Relaxed structures: CsRbLi2SiO4

In CsRbLi2SiO4, every Si atom was replaced by Ge or Sn. Each began in the structure of CsRbLi2SiO4, and the atoms and the lattice relaxed within its symmetry.

CsRbLi2GeO4 (P-1), relaxed in PBEsol (VASP):
{"group": "P-1", "cell": {"a": 5.642, "b": 5.792, "c": 8.913, "alpha": 83.31, "beta": 74.64, "gamma": 85.94}, "sites": [["Cs", "2i", 0.0271, 0.1523, 0.2679], ["Ge", "2i", 0.3541, 0.3144, 0.722], ["Li", "2i", 0.1957, 0.591, 0.4191], ["Li", "2i", 0.4295, 0.1856, 0.4383], ["O", "2i", 0.1358, 0.3607, 0.6061], ["O", "2i", 0.2244, 0.1995, 0.9144], ["O", "2i", 0.4071, 0.8667, 0.3911], ["O", "2i", 0.4845, 0.4327, 0.2762], ["Rb", "2i", 0.2932, 0.7251, 0.0184]]}

CsRbLi2SnO4 (P-1), relaxed in PBEsol (VASP):
{"group": "P-1", "cell": {"a": 5.891, "b": 5.896, "c": 9.207, "alpha": 82.43, "beta": 73.32, "gamma": 84.74}, "sites": [["Cs", "2i", 0.0401, 0.1495, 0.2758], ["Li", "2i", 0.1899, 0.5856, 0.4219], ["Li", "2i", 0.4266, 0.1799, 0.438], ["O", "2i", 0.1236, 0.3589, 0.6039], ["O", "2i", 0.2217, 0.2002, 0.9396], ["O", "2i", 0.3864, 0.8647, 0.4096], ["O", "2i", 0.4623, 0.4176, 0.2751], ["Rb", "2i", 0.2857, 0.7246, 0.0133], ["Sn", "2i", 0.3544, 0.3162, 0.7268]]}

CsRbLi2GeO4 (P-1), held on the lattice of CsRbLi2SiO4, relaxed in r2SCAN (VASP):
{"group": "P-1", "cell": {"a": 5.527, "b": 5.737, "c": 8.811, "alpha": 83.2, "beta": 75.04, "gamma": 86.56}, "sites": [["Cs", "2i", 0.025, 0.1551, 0.2674], ["Ge", "2i", 0.355, 0.3146, 0.7216], ["Li", "2i", 0.1953, 0.5911, 0.4214], ["Li", "2i", 0.4239, 0.1834, 0.4407], ["O", "2i", 0.1333, 0.3576, 0.6053], ["O", "2i", 0.2263, 0.2009, 0.9157], ["O", "2i", 0.4065, 0.8667, 0.3913], ["O", "2i", 0.4803, 0.4301, 0.2786], ["Rb", "2i", 0.2929, 0.7221, 0.0208]]}

CsRbLi2GeO4 (P-1), held on the lattice of CsRbLi2SiO4, relaxed in PBEsol (VASP):
{"group": "P-1", "cell": {"a": 5.517, "b": 5.717, "c": 8.761, "alpha": 83.26, "beta": 75.01, "gamma": 86.43}, "sites": [["Cs", "2i", 0.0244, 0.1546, 0.2675], ["Ge", "2i", 0.3545, 0.3134, 0.7244], ["Li", "2i", 0.1951, 0.5914, 0.4198], ["Li", "2i", 0.4252, 0.1851, 0.4397], ["O", "2i", 0.1338, 0.3575, 0.606], ["O", "2i", 0.2243, 0.1989, 0.9198], ["O", "2i", 0.4045, 0.8684, 0.3898], ["O", "2i", 0.4804, 0.4301, 0.2747], ["Rb", "2i", 0.2917, 0.722, 0.021]]}
